Computed properties of Ag2InGaO4 (P-31m)

Ag2InGaO4 was modelled from Ag2InGaO4 (P-3m1) by rearranging the Ga and In atoms into a pattern of space group P-31m.

How was it computed?
Structure relaxed by r2SCAN in the program VASP. Also run on that structure: the hybrid HSE06 (VASP). Relaxed separately: PBEsol (VASP).

Computing times, on virtual CPUs of a shared Intel Xeon server
Method | k-points | One run
r2SCAN (VASP) | 4×4×2 | 4.8 min on 4 CPUs
PBEsol (VASP) | 4×4×2 | 3 min on 2 CPUs
M06-HF (VASP) | 3×3×1 | 10 min on 16 CPUs
HSE06 (VASP) | 3×3×1 | 6.7 min on 16 CPUs
One run is the wall time to compute the 24-atom cell from scratch, at fixed geometry with those k-points, plus any analysis of its bands, orbitals and charges, which differs between methods.

Optical values are for the mean permittivity over polarisations, from direct transitions, broadened by 0.1 eV or more, and lack excitons, local fields and phonons. They have a k-mesh of their own (6×6×4), which can leave them a few per cent off. For HSE06 they come from the transitions of r2SCAN, all moved by the difference between the direct gaps, which can jump by a few tenths of an eV where that gap changes its k-point or its bands. The onset of absorption is not the band gap. In tests on known crystals, it was typically 23% too low in PBEsol and 8% too low in r2SCAN, but 9% too high with the hybrid HSE06. In tests on transparent crystals, the index at 589 nm was typically 11% too high in PBEsol and 6% too high in r2SCAN, and 3 or 4% off with the hybrid HSE06.

Where are the atoms?
data_Ag2InGaO4
_symmetry_space_group_name_H-M 'P-31m'
_symmetry_Int_Tables_number 162
_cell_length_a 5.433
_cell_length_b 5.433
_cell_length_c 12.522
_cell_angle_alpha 90
_cell_angle_beta 90
_cell_angle_gamma 120
loop_
_atom_site_label
_atom_site_fract_x
_atom_site_fract_y
_atom_site_fract_z
O1 0 0.6896 0.0858
O2 0 0.3559 0.5808
Ga1 0.3333 0.6667 0.5
In1 0 0 0.5
Ag1 0 0.668 0.2524
In2 0.3333 0.6667 0
Ga2 0 0 0

In has 6 O at 2.16 to 2.18 Å; Ga has 6 O at 2.00 to 2.02 Å.

What does the calculation predict?
Property | r2SCAN | HSE06 | PBEsol
Band gap (eV) | 0.87 | 1.81 | 0.44
Formation energy (eV/atom) | −1.341 | n/a | −1.200
Volume per atom (Å³) | 13.34 | n/a | 13.21
Onset of strong absorption (10 per μm), in eV | 3.41 | 4.28 | 2.94
Reflectance at 589 nm (%) | 17.7 | 14.7 | 21.7
Refractive index at 589 nm | 2.45 | 2.24 | 2.74

In r2SCAN the gap is indirect; the valence edge is mainly Ag d and O p. M06-HF typically makes a semiconductor's gap 4.5 eV too wide. The hybrid M06-HF in the program VASP disagrees on the band gap, giving 9.56 eV.

What is known of its stability?
At 0 K, the machine-learned potential MACE-MPA-0 finds no imaginary vibration at the zone centre.